Relaxed structures: Nb5Ir4Rh

Films of Nb5Ir4Rh with (101) faces were cut to different thicknesses. Each has the bulk's composition, and bare surfaces. Indices refer to the conventional cell of the ordered crystal (P4/mmm). On the tetragonal axes of the simpler crystal in which Rh and Ir aren't told apart, (101) is of the type {501}. The in-plane lattice was held at the bulk's, and all atoms relaxed.

Nb5Ir4Rh (P4/mmm), relaxed in PBEsol:
{"group": "P4/mmm", "cell": {"a": 2.839, "c": 19.242}, "sites": [["Ir", "2h", 0.5, 0.5, 0.1001], ["Ir", "2h", 0.5, 0.5, 0.301], ["Nb", "1a", 0, 0, 0], ["Nb", "2g", 0, 0, 0.2005], ["Nb", "2g", 0, 0, 0.4004], ["Rh", "1d", 0.5, 0.5, 0.5]]}

The (101) surface of Nb5Ir4Rh (P4/mmm), 5.6 Å film, relaxed in r2SCAN:
20
Lattice="19.5055 0 0 0 2.8613 0 0 0 18.058" pbc="T T F"
Nb 11.618 0 6.616
Ir 1.629 1.431 6.609
Ir 5.556 1.431 6.928
Nb 14.982 0 7.41
Nb 19.158 0 7.745
Rh 9.808 1.431 7.817
Nb 3.42 0 8.004
Nb 7.424 0 8.139
Ir 12.86 1.431 8.408
Ir 16.895 1.431 8.661
Ir 1.363 1.431 9.397
Ir 5.398 1.431 9.65
Nb 10.835 0 9.919
Nb 14.839 0 10.054
Rh 8.451 1.431 10.241
Nb 18.606 0 10.313
Nb 3.277 0 10.648
Ir 12.703 1.431 11.13
Nb 6.641 0 11.442
Ir 16.629 1.431 11.449

The (101) surface of Nb5Ir4Rh (P4/mmm), 5.6 Å film, relaxed in PBEsol:
20
Lattice="19.4503 0 0 0 2.8391 0 0 0 18.058" pbc="T T F"
Ir 1.483 1.42 6.539
Nb 11.872 0 6.818
Ir 5.59 1.42 6.825
Nb 14.893 0 7.444
Nb 3.369 0 7.725
Nb 18.993 0 7.743
Rh 9.889 1.42 7.864
Nb 7.499 0 8.063
Ir 12.954 1.42 8.677
Ir 16.789 1.42 8.763
Ir 1.418 1.42 9.295
Ir 5.253 1.42 9.381
Nb 10.708 0 9.995
Rh 8.318 1.42 10.194
Nb 14.838 0 10.333
Nb 18.664 0 10.315
Nb 3.314 0 10.614
Nb 6.335 0 11.24
Ir 12.617 1.42 11.233
Ir 16.723 1.42 11.519

The (101) surface of Nb5Ir4Rh (P4/mmm), 8.4 Å film, relaxed in r2SCAN:
30
Lattice="19.5055 0 0 0 2.8613 0 0 0 20.8668" pbc="T T F"
Nb 11.319 0 6.584
Ir 1.783 1.431 6.723
Nb 15.275 0 7.156
Ir 5.549 1.431 7.284
Rh 9.256 1.431 7.585
Nb 19.226 0 7.758
Ir 13.102 1.431 8.009
Nb 3.469 0 8.216
Ir 17.022 1.431 8.64
Nb 7.224 0 8.785
Nb 10.978 0 9.163
Ir 1.368 1.431 9.412
Nb 14.822 0 9.709
Ir 5.156 1.431 9.992
Nb 18.674 0 10.433
Rh 8.922 1.431 10.433
Ir 12.687 1.431 10.875
Nb 3.021 0 11.157
Ir 16.475 1.431 11.455
Nb 6.865 0 11.704
Nb 10.619 0 12.082
Ir 0.821 1.431 12.227
Nb 14.374 0 12.651
Ir 4.741 1.431 12.858
Nb 18.122 0 13.109
Rh 8.587 1.431 13.282
Ir 12.294 1.431 13.582
Nb 2.568 0 13.71
Ir 16.06 1.431 14.143
Nb 6.524 0 14.283

The (101) surface of Nb5Ir4Rh (P4/mmm), 8.4 Å film, relaxed in PBEsol:
30
Lattice="19.4503 0 0 0 2.8391 0 0 0 20.8668" pbc="T T F"
Nb 11.307 0 6.624
Ir 1.758 1.42 6.731
Nb 15.226 0 7.184
Ir 5.522 1.42 7.288
Rh 9.261 1.42 7.625
Nb 19.146 0 7.745
Ir 13.073 1.42 8.063
Nb 3.446 0 8.215
Ir 16.965 1.42 8.671
Nb 7.205 0 8.781
Nb 10.957 0 9.212
Ir 1.335 1.42 9.394
Nb 14.789 0 9.754
Ir 5.131 1.42 9.971
Nb 18.621 0 10.433
Rh 8.896 1.42 10.433
Ir 12.662 1.42 10.895
Nb 3.004 0 11.113
Ir 16.458 1.42 11.473
Nb 6.836 0 11.655
Nb 10.588 0 12.086
Ir 0.828 1.42 12.196
Nb 14.346 0 12.652
Ir 4.72 1.42 12.804
Nb 18.096 0 13.121
Rh 8.532 1.42 13.242
Ir 12.27 1.42 13.579
Nb 2.567 0 13.682
Ir 16.035 1.42 14.136
Nb 6.486 0 14.243

The (101) surface of Nb5Ir4Rh (P4/mmm), 11.2 Å film, relaxed in r2SCAN:
40
Lattice="19.5055 0 0 0 2.8613 0 0 0 23.6755" pbc="T T F"
Nb 11.414 0 6.574
Ir 1.804 1.431 6.739
Nb 15.28 0 7.209
Ir 5.391 1.431 7.185
Rh 9.282 1.431 7.487
Nb 19.265 0 7.756
Ir 13.124 1.431 8.066
Nb 3.437 0 8.302
Nb 7.192 0 8.415
Ir 17.045 1.431 8.634
Nb 10.888 0 9.128
Ir 1.357 1.431 9.441
Nb 14.852 0 9.821
Ir 5.388 1.431 9.992
Rh 8.614 1.431 10.277
Nb 18.655 0 10.488
Ir 12.614 1.431 10.853
Nb 3.16 0 11.143
Ir 16.513 1.431 11.531
Nb 6.918 0 11.823
Nb 10.509 0 11.853
Ir 0.915 1.431 12.145
Nb 14.268 0 12.533
Ir 4.813 1.431 12.823
Nb 18.278 0 13.187
Rh 8.814 1.431 13.399
Ir 12.039 1.431 13.684
Nb 2.575 0 13.855
Ir 16.07 1.431 14.235
Nb 6.539 0 14.547
Ir 0.382 1.431 15.042
Nb 10.236 0 15.261
Nb 13.99 0 15.374
Ir 4.303 1.431 15.61
Nb 17.668 0 15.919
Rh 8.146 1.431 16.189
Nb 2.148 0 16.467
Ir 12.036 1.431 16.49
Ir 15.623 1.431 16.937
Nb 6.013 0 17.101

The (101) surface of Nb5Ir4Rh (P4/mmm), 11.2 Å film, relaxed in PBEsol:
40
Lattice="19.4503 0 0 0 2.8391 0 0 0 23.6755" pbc="T T F"
Nb 11.345 0 6.653
Ir 1.712 1.42 6.721
Nb 15.229 0 7.227
Ir 5.469 1.42 7.256
Rh 9.267 1.42 7.622
Nb 19.137 0 7.751
Ir 13.085 1.42 8.112
Nb 3.409 0 8.184
Nb 7.197 0 8.627
Ir 16.973 1.42 8.688
Nb 10.915 0 9.231
Ir 1.343 1.42 9.394
Nb 14.818 0 9.823
Ir 5.174 1.42 9.955
Rh 8.749 1.42 10.393
Nb 18.624 0 10.484
Ir 12.647 1.42 10.916
Nb 3.05 0 11.122
Ir 16.485 1.42 11.542
Nb 6.813 0 11.711
Nb 10.565 0 11.964
Ir 0.893 1.42 12.133
Nb 14.328 0 12.554
Ir 4.731 1.42 12.76
Nb 18.205 0 13.192
Rh 8.629 1.42 13.282
Ir 12.204 1.42 13.72
Nb 2.56 0 13.853
Ir 16.036 1.42 14.282
Nb 6.463 0 14.444
Nb 10.181 0 15.049
Ir 0.405 1.42 14.987
Nb 13.969 0 15.491
Ir 4.293 1.42 15.564
Nb 17.691 0 15.925
Rh 8.111 1.42 16.054
Nb 2.149 0 16.449
Ir 11.909 1.42 16.419
Nb 6.033 0 17.022
Ir 15.666 1.42 16.954
